Computed properties of V2Se3SH2 (R3m)

This crystal was modelled from VSe2H (R3m) by replacing 25% of the Se by S in an ordered pattern, then rearranging the S and Se atoms into a pattern of space group R3m.

Structure relaxed by HSE06+D3 in the program VASP. Relaxed separately: r2SCAN+D3(BJ) (VASP).

Computing times, on virtual CPUs of a shared Intel Xeon server
Method | k-points | One run
HSE06+D3 (VASP) | 3×3×3 | not given
r2SCAN+D3(BJ) (VASP) | 5×5×5 | not given
mBJ (VASP) | 5×5×5 | not given
TASK (GPAW) | 5×5×5 | 14 min on 2 CPUs
DD-RSH-CAM (VASP) | 3×3×3 | not given
RPA@r2SCAN (VASP) | n/a | not given
One run is the wall time to compute the 16-atom cell from scratch, at fixed geometry with those k-points, plus any analysis of its bands, orbitals and charges, which differs between methods. One run of DD-RSH-CAM (VASP) leaves out the run for its permittivity. Semilocal runs correct the energies, forces and stresses of HSE06+D3 (VASP) for a coarse k-mesh, and a single run's time leaves them out. The RPA's time for a cell covers about twenty starts of its program, on the primitive cell and several k-meshes, which count as one run.

The formation energy's elemental references include the S8 molecule. HSE06+D3 (VASP): In tests on layered crystals, this functional mostly had a layer's own lattice within 1%, but put the layers 2 to 3% too far apart. The HSE06+D3 k-mesh is coarse, which can put its gap about 0.05 eV off.

The crystal is trigonal (R3m). Its primitive cell in POSCAR format:
V2Se3SH2
1.0
-3.1757 -5.5005 -0.0068
-3.1757 5.5005 0.0068
3.1757 1.8417 -6.6063
H V S Se
4 4 2 6
Direct
0.6736 0.335 0.0032
0.1682 0.8296 0.0032
0.6697 0.833 0.0027
0.1682 0.335 0.0032
0.0094 0.0029 0.0034
0.5005 0.494 0.0034
0.0039 0.5001 0.004
0.5005 0.0029 0.0034
0.1821 0.0892 0.7714
0.4914 0.2439 0.2353
0.6684 0.5825 0.7509
0.6684 0.0823 0.7509
0.1686 0.5825 0.7509
0.5063 0.7514 0.256
0.0046 0.2496 0.256
0.0046 0.7514 0.256

Band gap (eV): HSE06+D3 gives 1.57, r2SCAN+D3(BJ) gives 0.93
Formation energy (eV/atom): r2SCAN+D3(BJ) gives −0.650
Volume per atom (Å³): HSE06+D3 gives 14.43, r2SCAN+D3(BJ) gives 14.45
Harmonic-mean electron mass (m_e): r2SCAN+D3(BJ) gives 0.893

In HSE06+D3 the gap is indirect. The machine-learned potential PET-OMAD-S+D3(BJ) disagrees on the volume per atom, giving 13.08 Å³.

At 0 K, the machine-learned potential PET-OMAD-S+D3(BJ) finds no imaginary vibration in a supercell of 64 atoms. The RPA's numerical error is about 5 meV per atom in a crystal with a clear gap and 15 in one without, or at times three times that, so it doesn't resolve smaller differences. In RPA@r2SCAN (VASP), at the HSE06+D3 geometry, this crystal's formation energy from the elements is −0.585 eV/atom, and another ordering, of space group Pm, lies 11 meV/atom higher.